Relaxed structures: VNbO4

Films of VNbO4 with (100) faces were cut to different thicknesses. Each has the bulk's composition, and bare surfaces. The in-plane lattice was held at the bulk's, and all atoms relaxed.

VNbO4 (P-421m), spin-polarized, relaxed in r2SCAN (VASP):
{"group": "P-42_1m", "cell": {"a": 4.68, "c": 6.035}, "sites": [["Nb", "2c", 0, 0.5, 0.8609], ["O", "4e", 0.1989, 0.6989, 0.1214], ["O", "4e", 0.2028, 0.7028, 0.6291], ["V", "2c", 0, 0.5, 0.3783]]}

The (100) surface of VNbO4 (P-421m), 4.7 Å film, spin-polarized, relaxed in r2SCAN (VASP):
12
Lattice="4.6791 0 0 0 6.0359 0 0 0 17.2734" pbc="T T F"
O 4.17 0.782 6.422
O 3.768 3.781 6.505
Nb 4.409 5.237 7.394
V 4.493 2.279 7.585
O 0.981 3.788 8.185
O 0.895 0.717 8.456
O 3.235 5.319 8.817
O 3.321 2.248 9.088
V 2.154 3.757 9.688
Nb 2.069 0.799 9.88
O 1.429 2.255 10.768
O 1.83 5.254 10.852

The (100) surface of VNbO4 (P-421m), 7.0 Å film, spin-polarized, relaxed in r2SCAN (VASP):
18
Lattice="4.6791 0 0 0 6.0359 0 0 0 19.6128" pbc="T T F"
O 4.181 3.806 6.477
O 4.07 0.718 6.559
V 0.074 2.268 7.435
Nb 4.562 5.263 7.568
O 1.146 0.722 8.282
O 1.158 3.772 8.371
O 3.454 2.303 8.862
O 3.329 5.26 8.942
Nb 2.34 0.996 9.806
V 2.34 3.585 9.806
O 1.351 5.26 10.671
O 1.225 2.303 10.751
O 3.521 3.772 11.242
O 3.534 0.722 11.33
Nb 0.117 5.263 12.045
V 4.605 2.268 12.177
O 0.609 0.718 13.054
O 0.498 3.806 13.136

The (100) surface of VNbO4 (P-421m), 9.4 Å film, spin-polarized, relaxed in r2SCAN (VASP):
24
Lattice="4.6791 0 0 0 6.0359 0 0 0 21.9521" pbc="T T F"
O 4.167 0.727 6.414
O 3.892 3.791 6.517
V 4.581 2.274 7.459
Nb 4.474 5.261 7.481
O 1.014 3.778 8.238
O 1 0.746 8.366
O 3.283 2.243 8.898
O 3.245 5.323 8.871
V 2.242 3.758 9.718
Nb 2.211 0.904 9.862
O 1.362 5.301 10.679
O 1.284 2.264 10.754
O 3.624 3.772 11.198
O 3.701 0.735 11.273
Nb 4.551 5.132 12.091
V 4.581 2.278 12.235
O 0.905 0.713 13.081
O 0.943 3.793 13.054
O 3.34 5.29 13.586
O 3.354 2.258 13.714
Nb 2.135 0.775 14.471
V 2.241 3.762 14.493
O 1.552 2.245 15.435
O 1.827 5.309 15.538
